CsInI2 (C2/c)

CsInI2 was modelled from CsInBr2 (C2/c) by replacing Br by I.

Our DFT code relaxed the cell in r2SCAN, with our DFT code's soft PAW datasets, plane waves to 500 eV, Gaussian smearing of 0.02 eV. That geometry also served for the hybrid HSE06 (VASP). A copy was also relaxed with PBEsol (our DFT code).

Computing times, on virtual CPUs of a shared AMD EPYC server
Method | k-points | One run
r2SCAN (our DFT code) | 4×4×4 | 94 s on 1 CPU
PBEsol (our DFT code) | 4×4×4 | 54 s on 1 CPU
rSCAN (VASP) | 4×4×4 | not given
HISS (our DFT code) | 2×2×2 | 80 s on 1 CPU
HSE06 (VASP) | 2×2×2 | not given
HSE06+BSE (VASP) | 4×4×4 | not given
One run is the wall time to compute the 8-atom cell from scratch, at fixed geometry with those k-points, plus any analysis of its bands, orbitals and charges, which differs between methods. The time of a method with +BSE in its name includes its semilocal bands and screening, but not the run whose gap it borrows.

Spin-orbit coupling is left out of the properties listed below, though the crystal holds I. The formation energy's elemental references include the I2 molecule.

Property | r2SCAN | HSE06 | PBEsol
Band gap (eV) | 2.63 | 2.98 | 2.19
Formation energy (eV/atom) | −1.248 | n/a | −1.100
Volume per atom (Å³) | 51.96 | n/a | 48.73
Bulk modulus (GPa) | n/a | n/a | 8
Harmonic-mean electron mass (m_e) | 0.606 | n/a | n/a
Harmonic-mean hole mass (m_e) | 0.72 | n/a | 0.68

In r2SCAN the gap is nearly direct; the valence edge is mainly I p and In s; the conduction edge is mainly In p. LDA in the program VASP disagrees on the volume per atom, giving 43.25 Å³. MS-B86bl in the program VASP has no result, as it relaxes the parent to another structure. Excitons were added by the Bethe-Salpeter equation (HSE06+BSE, in VASP), on r2SCAN bands moved rigidly to the gap of HSE06. In tests, such excitons' binding energies lay 10 to 90% above those of published calculations. The ions are held still. In a polar crystal their screening weakens the real binding, at times severalfold if it is well under 1 eV. In HSE06+BSE, the lowest direct exciton's binding energy is 0.64 eV. The binding energy counts from the smallest direct gap, and that exciton is dark or weak.

At 0 K, r2SCAN finds a vibration that is very soft or unstable.

data_CsInI2
_symmetry_space_group_name_H-M 'C2/c'
_symmetry_Int_Tables_number 15
_cell_length_a 10.941
_cell_length_b 10.431
_cell_length_c 8.751
_cell_angle_alpha 90
_cell_angle_beta 123.65
_cell_angle_gamma 90
loop_
_atom_site_label
_atom_site_fract_x
_atom_site_fract_y
_atom_site_fract_z
I1 0.2925 0.0835 0.2678
In1 0 0.3737 0.25
Cs1 0 0.1299 0.75